Hf4S7Se (Cm)

Hf4S7Se was built from Mo4S7Se (Cm; itself made from MoS2 by substitution) by replacing Mo by Hf.

How was it computed?
Structure relaxed by PBE+D3(BJ) in the program VASP.

Computing times, on virtual CPUs of a shared server
Method | k-points | One run
PBE+D3(BJ) (VASP) | 9×6×9 | 3.1 min on 6 CPUs
One run is the wall time to compute the 12-atom cell from scratch, at fixed geometry with those k-points, plus any analysis of its bands, orbitals and charges, which differs between methods.

The formation energy's elemental references include the S8 molecule.

Where are the atoms?
The crystal is monoclinic (Cm). Its primitive cell in extended XYZ format, in Å:
12
Lattice="0 3.5193 0 -1.2366 0 5.9614 11.3507 -1.7597 5.4444" pbc="T T T"
S 3.132 1.76 7.858
S 7.023 0 3.479
S 1.302 1.76 1.345
S 8.834 0 10.139
S 3.669 0 4.942
S 6.369 1.76 6.536
S 0.631 0 4.236
Se 9.574 1.76 7.1
Hf 7.589 1.76 8.832
Hf 2.712 0 2.631
Hf 7.99 0 5.774
Hf 1.861 1.76 5.564

What does the calculation predict?
Band gap (eV): PBE+D3(BJ) gives 0.10
Formation energy (eV/atom): PBE+D3(BJ) gives −1.440
Volume per atom (Å³): PBE+D3(BJ) gives 21.82